Relaxed structures: Ta3VO10

Hydrostatic pressure was applied to Ta3VO10. The atoms and the lattice relaxed at each pressure.

Ta3VO10 (Pm), at 12 GPa, relaxed in LDA (VASP):
{"group": "Pm", "cell": {"a": 6.229, "b": 3.587, "c": 7.378, "beta": 96.54}, "sites": [["O", "1a", 0.1009, 0, 0.1262], ["O", "1a", 0.1481, 0, 0.6466], ["O", "1a", 0.4777, 0, 0.962], ["O", "1a", 0.5027, 0, 0.5315], ["O", "1a", 0.856, 0, 0.8676], ["O", "1a", 0.8963, 0, 0.3661], ["O", "1b", 0.1829, 0.5, 0.8953], ["O", "1b", 0.2832, 0.5, 0.3385], ["O", "1b", 0.6972, 0.5, 0.1543], ["O", "1b", 0.8582, 0.5, 0.6006], ["Ta", "1a", 0.2196, 0, 0.3967], ["Ta", "1a", 0.7755, 0, 0.1069], ["Ta", "1a", 0.79, 0, 0.6097], ["V", "1a", 0.2116, 0, 0.8978]]}
